Relaxed structures: Sr2CaPt6PdB2

In Sr2CaPt6PdB2, one Pt atom in 18 was replaced by Al, Cu or Ag. All runs used one cell of 36 atoms, in which the atoms and the lattice relaxed.

Sr2CaPt6PdB2 (C2/m), relaxed in r2SCAN:
{"group": "C2/m", "cell": {"a": 9.604, "b": 5.549, "c": 8.363, "beta": 112.47}, "sites": [["B", "4i", 0.1686, 0.5, 0.0049], ["Ca", "2a", 0, 0, 0], ["Pd", "2d", 0, 0.5, 0.5], ["Pt", "4i", 0.0629, 0.5, 0.1922], ["Pt", "8j", 0.1855, 0.2515, 0.8078], ["Sr", "4i", 0.1423, 0, 0.4267]]}

Sr2CaPt6PdB2 (C2/m), relaxed in PBEsol:
{"group": "C2/m", "cell": {"a": 9.541, "b": 5.512, "c": 8.293, "beta": 112.52}, "sites": [["B", "4i", 0.1684, 0.5, 0.0044], ["Ca", "2a", 0, 0, 0], ["Pd", "2d", 0, 0.5, 0.5], ["Pt", "4i", 0.0633, 0.5, 0.1935], ["Pt", "8j", 0.1849, 0.2517, 0.8064], ["Sr", "4i", 0.1425, 0, 0.4273]]}

Al substituting for Pt in Sr2CaPt6PdB2 (C2/m), 1 in 18, relaxed in r2SCAN:
36
Lattice="-2.7905 -1.6053 -7.7573 -8.27 4.7779 -0.0287 8.3162 4.858 0.0111" pbc="T T T"
B -2.765 4.82 -7.716
B 2.763 4.844 -7.712
Pt -4.062 0.736 -6.32
Pt 1.233 0.91 -6.262
Pt -2.662 3.159 -6.309
Pt 2.745 3.237 -6.256
Pt -8.436 3.254 -6.295
Pt -4.199 5.575 -6.297
Pt -1.375 5.641 -6.276
Pt 1.397 5.713 -6.293
Al -1.431 0.834 -6.12
Sr -5.519 3.188 -4.499
Sr 0.071 3.315 -4.403
Sr -2.782 7.923 -4.42
Pd -2.669 1.536 -3.932
Pd 2.736 1.626 -3.866
Pd 0.023 6.46 -3.898
Sr -8.243 4.771 -3.289
Sr -2.75 4.765 -3.325
Sr 2.818 4.861 -3.303
Pt -4.127 2.381 -1.519
Pt -1.386 2.383 -1.522
Pt -5.493 4.779 -1.529
Pt 0.028 4.843 -1.517
Pt 5.557 4.853 -1.493
Pt -4.101 7.198 -1.518
Pt -1.341 7.212 -1.5
Pt 1.408 7.229 -1.502
Pt 1.414 2.41 -1.365
B -5.523 3.194 -0.054
B -0.048 3.253 -0.115
B -5.431 6.347 -0.062
B 5.526 3.25 -0.017
Ca -2.734 4.803 -0.032
Ca 2.825 4.901 -0.016
Ca -0.001 9.567 -0.02

Al substituting for Pt in Sr2CaPt6PdB2 (C2/m), 1 in 18, relaxed in PBEsol:
36
Lattice="-2.7718 -1.5945 -7.6898 -8.2157 4.7451 -0.0279 8.2619 4.825 0.0106" pbc="T T T"
B -2.744 4.789 -7.659
B 2.744 4.809 -7.655
Pt -4.044 0.739 -6.255
Pt 1.243 0.896 -6.198
Pt -2.655 3.142 -6.244
Pt -8.365 3.222 -6.229
Pt 2.73 3.215 -6.192
Pt -4.164 5.545 -6.228
Pt -1.363 5.601 -6.211
Pt 1.385 5.664 -6.223
Al -1.415 0.824 -6.056
Sr -5.482 3.166 -4.457
Sr 0.066 3.286 -4.362
Sr -2.762 7.875 -4.381
Pd -2.663 1.532 -3.893
Pd 0.021 6.413 -3.864
Pd 2.718 1.616 -3.833
Sr -8.187 4.737 -3.259
Sr -2.733 4.737 -3.299
Sr 2.794 4.826 -3.278
Pt -4.099 2.367 -1.515
Pt -1.376 2.365 -1.518
Pt -5.46 4.75 -1.527
Pt 0.028 4.81 -1.515
Pt 5.52 4.82 -1.492
Pt -4.078 7.151 -1.518
Pt -1.333 7.162 -1.498
Pt 1.399 7.18 -1.501
Pt 1.404 2.392 -1.367
B -5.487 3.171 -0.051
B -0.05 3.233 -0.105
B -5.39 6.303 -0.058
B 5.489 3.228 -0.015
Ca -2.718 4.772 -0.031
Ca 2.806 4.863 -0.017
Ca 0.003 9.504 -0.02

Cu substituting for Pt in Sr2CaPt6PdB2 (C2/m), 1 in 18, relaxed in r2SCAN:
36
Lattice="-2.769 -1.6017 -7.7276 -8.2679 4.7783 -0.0086 8.2999 4.8338 -0.0034" pbc="T T T"
B -8.258 4.774 -7.712
B -2.743 4.799 -7.694
B 2.784 4.817 -7.698
Pt -4.07 0.776 -6.267
Pt -8.333 3.22 -6.253
Pt -2.699 3.157 -6.262
Pt 1.398 5.643 -6.252
Cu -1.394 0.812 -6.236
Pt 1.32 0.849 -6.246
Pt 2.766 3.215 -6.241
Pt -4.146 5.592 -6.25
Pt -1.355 5.619 -6.25
Sr -5.512 3.19 -4.445
Sr 0.024 3.241 -4.417
Sr -2.754 7.974 -4.423
Pd -2.719 1.575 -3.904
Pd 2.741 1.617 -3.859
Pd 0.018 6.427 -3.877
Sr 0 0.004 -3.291
Sr -2.749 4.79 -3.301
Sr 2.786 4.828 -3.298
Pt -4.123 2.388 -1.495
Pt -1.382 2.387 -1.498
Pt -5.505 4.793 -1.499
Pt 0.019 4.819 -1.499
Pt 5.539 4.833 -1.5
Pt -4.125 7.191 -1.494
Pt -1.352 7.195 -1.489
Pt 1.395 7.21 -1.498
Pt 1.4 2.402 -1.404
B -0.007 3.222 -0.056
B -5.515 3.194 -0.045
B 5.524 3.23 -0.035
Ca -2.746 4.797 -0.011
Ca 2.793 4.843 -0.009
Ca 0.017 9.584 -0.015

Cu substituting for Pt in Sr2CaPt6PdB2 (C2/m), 1 in 18, relaxed in PBEsol:
36
Lattice="-2.7511 -1.5916 -7.6611 -8.2144 4.7462 -0.0081 8.2453 4.7998 -0.0024" pbc="T T T"
B -8.21 4.743 -7.643
B -2.726 4.765 -7.632
B 2.764 4.782 -7.635
Pt -4.046 0.772 -6.201
Cu -1.383 0.805 -6.179
Pt 1.319 0.84 -6.183
Pt -2.685 3.135 -6.196
Pt -8.274 3.193 -6.188
Pt 2.749 3.19 -6.175
Pt -4.118 5.554 -6.184
Pt -1.345 5.579 -6.185
Pt 1.388 5.602 -6.186
Sr -5.475 3.168 -4.402
Sr 0.021 3.214 -4.379
Sr -2.736 7.923 -4.384
Pd -2.706 1.567 -3.867
Pd 2.724 1.606 -3.826
Pd 0.016 6.382 -3.842
Sr 0 0.003 -3.267
Sr -2.733 4.759 -3.275
Sr 2.765 4.792 -3.272
Pt -4.096 2.373 -1.492
Pt -1.374 2.371 -1.493
Pt 4.113 2.396 -1.481
Pt -5.472 4.763 -1.494
Pt 0.018 4.786 -1.495
Pt 5.502 4.8 -1.496
Pt -1.344 7.145 -1.486
Pt 1.384 7.16 -1.494
Pt 1.39 2.385 -1.412
B -5.478 3.172 -0.039
B -0.004 3.197 -0.047
B 5.488 3.207 -0.029
Ca -2.728 4.765 -0.009
Ca 2.774 4.807 -0.009
Ca 0.018 9.521 -0.013

Ag substituting for Pt in Sr2CaPt6PdB2 (C2/m), 1 in 18, relaxed in r2SCAN:
36
Lattice="-2.7712 -1.6038 -7.7459 -8.3256 4.8113 0.0044 8.3334 4.8248 -0.01" pbc="T T T"
B -2.764 4.83 -7.719
B 2.777 4.81 -7.721
Ca -2.782 8.004 -7.743
Pt -4.143 0.813 -6.29
Pt 1.404 0.814 -6.286
Pt -8.32 3.203 -6.28
Pt -2.767 3.2 -6.289
Pt 2.784 3.209 -6.258
Pt -4.153 5.639 -6.267
Pt -1.368 5.629 -6.264
Pt 1.384 5.616 -6.269
Ag -1.373 0.803 -6.111
Sr -5.556 3.21 -4.46
Sr 0.033 3.257 -4.405
Sr -2.789 7.987 -4.412
Pd -2.8 1.621 -3.869
Pd 2.764 1.608 -3.875
Pd 0.009 6.439 -3.891
Sr -8.302 4.808 -3.26
Sr -2.778 4.802 -3.314
Sr 2.796 4.832 -3.306
Pt -4.158 2.399 -1.486
Pt -1.406 2.393 -1.504
Pt 4.167 2.413 -1.505
Pt -5.549 4.81 -1.503
Pt 0.006 4.842 -1.513
Pt 5.556 4.832 -1.501
Pt -1.374 7.223 -1.498
Pt 1.383 7.224 -1.499
Pt 1.398 2.407 -1.384
B 5.566 3.229 -0.053
B -0.075 3.264 -0.09
B -5.554 3.199 -0.043
Ca -2.769 4.816 -0.023
Ca 2.797 4.848 -0.007
B -5.463 6.366 -0.017

Ag substituting for Pt in Sr2CaPt6PdB2 (C2/m), 1 in 18, relaxed in PBEsol:
36
Lattice="-2.7541 -1.5935 -7.672 -8.2721 4.7796 0.0037 8.2796 4.7925 -0.0088" pbc="T T T"
B 2.759 4.777 -7.652
Ca -2.765 7.95 -7.672
B -2.747 4.797 -7.648
Pt -4.117 0.808 -6.215
Pt -8.265 3.178 -6.205
Pt -2.75 3.179 -6.213
Pt 2.767 3.186 -6.187
Pt -6.874 5.588 -6.207
Pt -4.127 5.601 -6.194
Pt -1.358 5.591 -6.193
Pt 1.376 5.579 -6.198
Ag -1.365 0.797 -6.073
Sr -5.518 3.189 -4.409
Sr 0.028 3.231 -4.363
Sr -2.77 7.94 -4.37
Pd 0.007 6.394 -3.851
Pd -2.782 1.61 -3.836
Pd 2.746 1.599 -3.835
Sr -2.76 4.774 -3.284
Sr 2.774 4.797 -3.279
Sr -8.252 4.777 -3.24
Pt -4.131 2.383 -1.484
Pt -1.397 2.378 -1.497
Pt 4.136 2.396 -1.498
Pt -5.515 4.782 -1.496
Pt 0.006 4.808 -1.505
Pt 5.52 4.801 -1.499
Pt -1.366 7.174 -1.494
Pt 1.373 7.176 -1.495
Pt 1.389 2.39 -1.394
B -0.068 3.238 -0.076
B -5.517 3.179 -0.038
B 5.53 3.207 -0.046
Ca -2.752 4.784 -0.018
Ca 2.779 4.816 -0.008
B -5.436 6.328 -0.009
